Relaxed structures: HfNb2MoC4

Films of HfNb2MoC4 with (010) faces were cut to different thicknesses. Each has the bulk's composition, and bare surfaces. Indices refer to the conventional cell of the ordered crystal (C2/m). On the hexagonal axes of the simpler crystal in which Mo and Hf aren't told apart, (010) is of the type {11-20}. The in-plane lattice was held at the bulk's, and all atoms relaxed.

HfNb2MoC4 (C2/m), relaxed in PBEsol:
{"group": "C2/m", "cell": {"a": 10.433, "b": 3.146, "c": 5.467, "beta": 100.04}, "sites": [["C", "4i", 0.1248, 0.5, 0.8809], ["C", "4i", 0.127, 0, 0.3708], ["Hf", "2d", 0, 0.5, 0.5], ["Mo", "2a", 0, 0, 0], ["Nb", "4i", 0.2494, 0.5, 0.2469]]}

The (010) surface of HfNb2MoC4 (C2/m), 4.7 Å film, relaxed in r2SCAN:
24
Lattice="5.5157 0.0043 0 -1.8271 10.3386 0 0 0 16.1464" pbc="T T F"
C 4.686 1.322 6.532
C 2.926 3.937 6.466
C 0.763 6.406 6.466
C -0.998 9.021 6.532
Hf 2.758 0.002 6.57
Nb 0.88 2.532 6.668
Nb 2.808 7.811 6.668
Mo -0.914 5.169 6.768
Mo 0 0 8.073
C 1.858 1.255 8.073
Nb 3.672 2.612 8.073
C 0.004 3.836 8.073
Hf 1.844 5.171 8.073
C 3.685 6.507 8.073
Nb 0.017 7.731 8.073
C 1.831 9.088 8.073
Mo -0.914 5.169 9.378
Nb 0.88 2.532 9.478
Nb 2.808 7.811 9.478
Hf 2.758 0.002 9.576
C 4.686 1.322 9.615
C -0.998 9.021 9.615
C 2.926 3.937 9.681
C 0.763 6.406 9.681

The (010) surface of HfNb2MoC4 (C2/m), 4.7 Å film, relaxed in PBEsol:
24
Lattice="5.4671 0 0 -1.8189 10.2732 0 0 0 16.1464" pbc="T T F"
C 4.651 1.306 6.548
C 2.873 3.891 6.464
C 0.776 6.383 6.464
C -1.003 8.967 6.548
Hf 2.734 0 6.56
Nb 0.906 2.546 6.662
Nb 2.742 7.727 6.662
Mo -0.909 5.137 6.758
Mo 0 0 8.073
C 1.831 1.26 8.073
Nb 3.655 2.576 8.073
C 0.005 3.816 8.073
Hf 1.824 5.137 8.073
C 3.643 6.457 8.073
Nb -0.007 7.697 8.073
C 1.817 9.013 8.073
Mo -0.909 5.137 9.389
Nb 0.906 2.546 9.484
Nb 2.742 7.727 9.484
Hf 2.734 0 9.586
C 4.651 1.306 9.599
C -1.003 8.967 9.599
C 2.873 3.891 9.682
C 0.776 6.383 9.682

The (010) surface of HfNb2MoC4 (C2/m), 6.3 Å film, relaxed in r2SCAN:
32
Lattice="5.5157 0.0043 0 -1.8271 10.3386 0 0 0 17.7196" pbc="T T F"
Hf 2.758 0.002 6.49
C 4.702 1.315 6.526
C 2.881 3.904 6.52
C 0.807 6.439 6.52
C -1.013 9.028 6.526
Nb 0.955 2.592 6.676
Nb 2.734 7.751 6.676
Mo -0.914 5.169 6.861
Mo 0 0 7.918
C 1.837 1.279 7.959
Nb 3.713 2.567 7.962
C 0.018 3.833 8.046
Hf 1.844 5.171 8.045
C 3.67 6.51 8.046
Nb -0.024 7.775 7.962
C 1.852 9.064 7.959
Hf 2.758 0.002 9.675
C 4.584 1.341 9.673
C -0.895 9.002 9.673
Nb 0.89 2.606 9.758
C 2.765 3.894 9.761
Mo -0.914 5.169 9.802
C 0.924 6.449 9.761
Nb 2.799 7.737 9.758
Mo 0 0 10.859
Nb 3.647 2.582 11.044
Nb 0.041 7.761 11.044
C 1.721 1.27 11.2
C -0.1 3.859 11.194
Hf 1.844 5.171 11.23
C 3.788 6.484 11.194
C 1.968 9.073 11.2

The (010) surface of HfNb2MoC4 (C2/m), 6.3 Å film, relaxed in PBEsol:
32
Lattice="5.4671 0 0 -1.8189 10.2732 0 0 0 17.7196" pbc="T T F"
Hf 2.734 0 6.513
C 4.661 1.3 6.534
C 2.855 3.877 6.509
C 0.793 6.396 6.509
C -1.013 8.973 6.534
Nb 0.935 2.577 6.687
Nb 2.713 7.696 6.687
Mo -0.909 5.137 6.852
Mo 0 0 7.958
C 1.814 1.273 7.989
Nb 3.669 2.548 7.989
Hf 1.824 5.137 8.049
Nb -0.021 7.725 7.989
C 1.834 9 7.989
C 0.005 3.816 8.064
C 3.643 6.457 8.064
Hf 2.734 0 9.671
C 4.552 1.321 9.656
Nb 0.888 2.588 9.731
C 2.743 3.863 9.731
C 0.905 6.41 9.731
Nb 2.76 7.685 9.731
C -0.904 8.952 9.656
Mo -0.909 5.137 9.761
Mo 0 0 10.868
Nb 3.623 2.559 11.033
Nb 0.026 7.714 11.033
C 1.702 1.26 11.21
C -0.104 3.837 11.186
Hf 1.824 5.137 11.207
C 3.752 6.436 11.186
C 1.946 9.013 11.21

The (010) surface of HfNb2MoC4 (C2/m), 7.9 Å film, relaxed in r2SCAN:
40
Lattice="5.5157 0.0043 0 -1.8271 10.3386 0 0 0 19.2928" pbc="T T F"
Hf 2.758 0.002 6.537
C 4.671 1.32 6.533
C 2.878 3.92 6.462
C 0.811 6.423 6.462
C -0.982 9.023 6.533
Nb 0.952 2.603 6.659
Nb 2.737 7.74 6.659
Mo -0.914 5.169 6.785
Mo 0 0 7.815
C 1.823 1.288 8.018
Nb 3.691 2.604 7.98
C 0 3.859 8.033
Hf 1.844 5.171 8.034
C 3.689 6.484 8.033
Nb -0.002 7.739 7.98
C 1.866 9.055 8.018
Hf 2.758 0.002 9.646
C 4.636 1.323 9.646
Nb 0.881 2.525 9.646
C 2.801 3.869 9.646
Mo -0.914 5.169 9.646
C 0.887 6.474 9.646
Nb 2.807 7.818 9.646
C -0.948 9.02 9.646
C 1.823 1.288 11.275
Nb 3.691 2.604 11.313
C 0 3.859 11.26
Hf 1.844 5.171 11.259
C 3.689 6.484 11.26
Nb -0.002 7.739 11.313
C 1.866 9.055 11.275
Mo 0 0 11.478
Mo -0.914 5.169 12.507
Nb 0.952 2.603 12.634
Nb 2.737 7.74 12.634
Hf 2.758 0.002 12.756
C 4.671 1.32 12.76
C 2.878 3.92 12.831
C 0.811 6.423 12.831
C -0.982 9.023 12.76

The (010) surface of HfNb2MoC4 (C2/m), 7.9 Å film, relaxed in PBEsol:
40
Lattice="5.4671 0 0 -1.8189 10.2732 0 0 0 19.2928" pbc="T T F"
C 4.639 1.307 6.549
C 2.847 3.886 6.467
C 0.801 6.388 6.467
C -0.991 8.966 6.549
Hf 2.734 0 6.555
Nb 0.94 2.588 6.678
Nb 2.708 7.685 6.678
Mo -0.909 5.137 6.799
Mo 0 0 7.887
C 1.807 1.281 8.035
Nb 3.659 2.573 8.002
Hf 1.824 5.137 8.039
Nb -0.01 7.7 8.002
C 1.842 8.992 8.035
C -0.007 3.839 8.056
C 3.655 6.435 8.056
Hf 2.734 0 9.646
C 4.601 1.293 9.646
Nb 0.894 2.532 9.646
C 2.775 3.84 9.646
Mo -0.909 5.137 9.646
C 0.873 6.434 9.646
Nb 2.754 7.742 9.646
C -0.953 8.98 9.646
C -0.007 3.839 11.237
C 3.655 6.435 11.237
C 1.807 1.281 11.258
Nb 3.659 2.573 11.291
Hf 1.824 5.137 11.254
Nb -0.01 7.7 11.291
C 1.842 8.992 11.258
Mo 0 0 11.406
Mo -0.909 5.137 12.494
Nb 0.94 2.588 12.615
Nb 2.708 7.685 12.615
Hf 2.734 0 12.738
C 4.639 1.307 12.744
C -0.991 8.966 12.744
C 2.847 3.886 12.826
C 0.801 6.388 12.826
